Relaxed structures: LiScTi2O6

In LiScTi2O6, one Ti atom in 8 (6-fold site) was replaced by Hf or Bi. All runs used one cell of 40 atoms, in which the atoms and the lattice relaxed.

LiScTi2O6 (R3), relaxed in r2SCAN+D3(BJ):
{"group": "R3", "cell": {"a": 5.119, "c": 13.612}, "sites": [["Li", "3a", 0, 0, 0.7051], ["O", "9b", 0.0083, 0.6293, 0.2572], ["O", "9b", 0.0145, 0.3926, 0.7592], ["Sc", "3a", 0, 0, 0.2043], ["Ti", "3a", 0, 0, 0.4871], ["Ti", "3a", 0, 0, 0.9885]]}

Hf substituting for Ti (6-fold site) in LiScTi2O6 (R3), 1 in 8, relaxed in HSE06:
{"group": "R3", "cell": {"a": 10.299, "c": 13.814}, "sites": [["Hf", "3a", 0, 0, 0.0072], ["Li", "3a", 0, 0, 0.2978], ["Li", "9b", 0.0091, 0.5017, 0.2957], ["O", "9b", 0.0041, 0.6867, 0.7412], ["O", "9b", 0.0064, 0.8085, 0.2398], ["O", "9b", 0.0073, 0.3084, 0.2419], ["O", "9b", 0.0213, 0.1633, 0.411], ["O", "9b", 0.0237, 0.8626, 0.9016], ["O", "9b", 0.1467, 0.4795, 0.4082], ["O", "9b", 0.1724, 0.141, 0.5747], ["O", "9b", 0.1744, 0.486, 0.7454], ["Sc", "3a", 0, 0, 0.7912], ["Sc", "9b", 0.1685, 0.3372, 0.1325], ["Ti", "3a", 0, 0, 0.5142], ["Ti", "9b", 0.0016, 0.5025, 0.0134], ["Ti", "9b", 0.1663, 0.3376, 0.8456]]}

Hf substituting for Ti (6-fold site) in LiScTi2O6 (R3), 1 in 8, relaxed in PBEsol:
{"group": "R3", "cell": {"a": 10.29, "c": 13.761}, "sites": [["Hf", "3a", 0, 0, 0.0072], ["Li", "3a", 0, 0, 0.2972], ["Li", "9b", 0.0073, 0.5015, 0.2948], ["O", "9b", 0.0004, 0.1872, 0.7422], ["O", "9b", 0.005, 0.6869, 0.7415], ["O", "9b", 0.0069, 0.8095, 0.2403], ["O", "9b", 0.0075, 0.309, 0.2423], ["O", "9b", 0.0207, 0.1626, 0.4113], ["O", "9b", 0.0214, 0.8611, 0.9018], ["O", "9b", 0.173, 0.1419, 0.5754], ["O", "9b", 0.1739, 0.4858, 0.7448], ["Sc", "3a", 0, 0, 0.7906], ["Sc", "9b", 0.1685, 0.3371, 0.1322], ["Ti", "3a", 0, 0, 0.514], ["Ti", "9b", 0.0016, 0.5024, 0.0129], ["Ti", "9b", 0.1663, 0.3371, 0.8452]]}

Hf substituting for Ti (6-fold site) in LiScTi2O6 (R3), 1 in 8, relaxed in r2SCAN:
{"group": "R3", "cell": {"a": 10.317, "c": 13.826}, "sites": [["Hf", "3a", 0, 0, 0.0073], ["Li", "3a", 0, 0, 0.2976], ["Li", "9b", 0.0077, 0.5016, 0.2955], ["O", "9b", 0.0002, 0.1868, 0.7417], ["O", "9b", 0.0046, 0.6867, 0.7413], ["O", "9b", 0.0066, 0.8098, 0.24], ["O", "9b", 0.0073, 0.3096, 0.242], ["O", "9b", 0.0206, 0.1629, 0.4109], ["O", "9b", 0.0219, 0.8612, 0.902], ["O", "9b", 0.1727, 0.1423, 0.5749], ["O", "9b", 0.1744, 0.4862, 0.745], ["Sc", "3a", 0, 0, 0.791], ["Sc", "9b", 0.1684, 0.337, 0.1322], ["Ti", "3a", 0, 0, 0.5143], ["Ti", "9b", 0.0015, 0.5023, 0.0132], ["Ti", "9b", 0.1663, 0.3372, 0.8457]]}

Hf substituting for Ti (6-fold site) in LiScTi2O6 (R3), 1 in 8, relaxed in r2SCAN+D3(BJ):
{"group": "R3", "cell": {"a": 10.282, "c": 13.756}, "sites": [["Hf", "3a", 0, 0, 0.0073], ["Li", "3a", 0, 0, 0.2975], ["Li", "9b", 0.007, 0.5015, 0.2954], ["O", "9b", 0.0008, 0.1874, 0.7419], ["O", "9b", 0.0053, 0.6871, 0.7412], ["O", "9b", 0.0068, 0.8108, 0.2403], ["O", "9b", 0.0074, 0.3104, 0.2423], ["O", "9b", 0.0204, 0.8598, 0.902], ["O", "9b", 0.0207, 0.1624, 0.411], ["O", "9b", 0.1728, 0.1432, 0.5753], ["O", "9b", 0.1741, 0.4858, 0.7448], ["Sc", "3a", 0, 0, 0.7904], ["Sc", "9b", 0.1685, 0.3371, 0.1319], ["Ti", "3a", 0, 0, 0.5143], ["Ti", "9b", 0.0015, 0.5023, 0.0128], ["Ti", "9b", 0.1663, 0.3369, 0.8456]]}

Bi substituting for Ti (6-fold site) in LiScTi2O6 (R3), 1 in 8, spin-polarized, relaxed in HSE06:
{"group": "R3", "cell": {"a": 10.351, "c": 13.936}, "sites": [["Bi", "3a", 0, 0, 0.0085], ["Li", "3a", 0, 0, 0.2995], ["Li", "9b", 0.0129, 0.5013, 0.2973], ["O", "9b", 0.0042, 0.6841, 0.7396], ["O", "9b", 0.0063, 0.8104, 0.2378], ["O", "9b", 0.0075, 0.3076, 0.2433], ["O", "9b", 0.0203, 0.8576, 0.8967], ["O", "9b", 0.023, 0.1633, 0.4122], ["O", "9b", 0.1498, 0.4789, 0.4075], ["O", "9b", 0.1604, 0.4721, 0.7448], ["O", "9b", 0.1717, 0.1404, 0.5752], ["Sc", "3a", 0, 0, 0.7901], ["Sc", "9b", 0.1696, 0.8285, 0.1345], ["Ti", "3a", 0, 0, 0.5154], ["Ti", "9b", 0.0022, 0.5034, 0.0146], ["Ti", "9b", 0.1659, 0.3396, 0.8465]]}

Bi substituting for Ti (6-fold site) in LiScTi2O6 (R3), 1 in 8, spin-polarized, relaxed in PBEsol:
{"group": "R3", "cell": {"a": 10.342, "c": 13.885}, "sites": [["Bi", "3a", 0, 0, 0.0088], ["Li", "3a", 0, 0, 0.299], ["Li", "9b", 0.0112, 0.5013, 0.2962], ["O", "9b", 0.0055, 0.6843, 0.7397], ["O", "9b", 0.0069, 0.8117, 0.2381], ["O", "9b", 0.0078, 0.3081, 0.2439], ["O", "9b", 0.0169, 0.8549, 0.8961], ["O", "9b", 0.0229, 0.1626, 0.413], ["O", "9b", 0.1491, 0.479, 0.4084], ["O", "9b", 0.1574, 0.4697, 0.7438], ["O", "9b", 0.1722, 0.1411, 0.5763], ["Sc", "3a", 0, 0, 0.7892], ["Sc", "9b", 0.1694, 0.8279, 0.1345], ["Ti", "3a", 0, 0, 0.5154], ["Ti", "9b", 0.0024, 0.5033, 0.0142], ["Ti", "9b", 0.1657, 0.3392, 0.846]]}

Bi substituting for Ti (6-fold site) in LiScTi2O6 (R3), 1 in 8, spin-polarized, relaxed in r2SCAN:
{"group": "R3", "cell": {"a": 10.371, "c": 13.948}, "sites": [["Bi", "3a", 0, 0, 0.0091], ["Li", "3a", 0, 0, 0.2993], ["Li", "9b", 0.0112, 0.5013, 0.2969], ["O", "9b", 0.005, 0.6842, 0.7395], ["O", "9b", 0.0065, 0.8119, 0.2378], ["O", "9b", 0.0077, 0.3088, 0.2435], ["O", "9b", 0.0181, 0.8557, 0.8969], ["O", "9b", 0.0227, 0.1629, 0.4123], ["O", "9b", 0.1497, 0.4794, 0.4079], ["O", "9b", 0.1586, 0.4706, 0.7441], ["O", "9b", 0.1719, 0.1416, 0.5756], ["Sc", "3a", 0, 0, 0.79], ["Sc", "9b", 0.1695, 0.8281, 0.1343], ["Ti", "3a", 0, 0, 0.5156], ["Ti", "9b", 0.0022, 0.5031, 0.0144], ["Ti", "9b", 0.1657, 0.3393, 0.8465]]}

Bi substituting for Ti (6-fold site) in LiScTi2O6 (R3), 1 in 8, spin-polarized, relaxed in r2SCAN+D3(BJ):
{"group": "R3", "cell": {"a": 10.334, "c": 13.864}, "sites": [["Bi", "3a", 0, 0, 0.0094], ["Li", "3a", 0, 0, 0.2992], ["Li", "9b", 0.0101, 0.5009, 0.2965], ["O", "9b", 0.0059, 0.6848, 0.7396], ["O", "9b", 0.0068, 0.8129, 0.238], ["O", "9b", 0.0077, 0.3096, 0.2437], ["O", "9b", 0.0165, 0.8543, 0.8972], ["O", "9b", 0.0229, 0.1625, 0.4125], ["O", "9b", 0.1493, 0.4794, 0.4082], ["O", "9b", 0.1581, 0.4701, 0.7437], ["O", "9b", 0.1721, 0.1424, 0.5761], ["Sc", "3a", 0, 0, 0.7897], ["Sc", "9b", 0.1696, 0.8281, 0.1339], ["Ti", "3a", 0, 0, 0.5156], ["Ti", "9b", 0.002, 0.5032, 0.014], ["Ti", "9b", 0.1657, 0.3388, 0.8463]]}
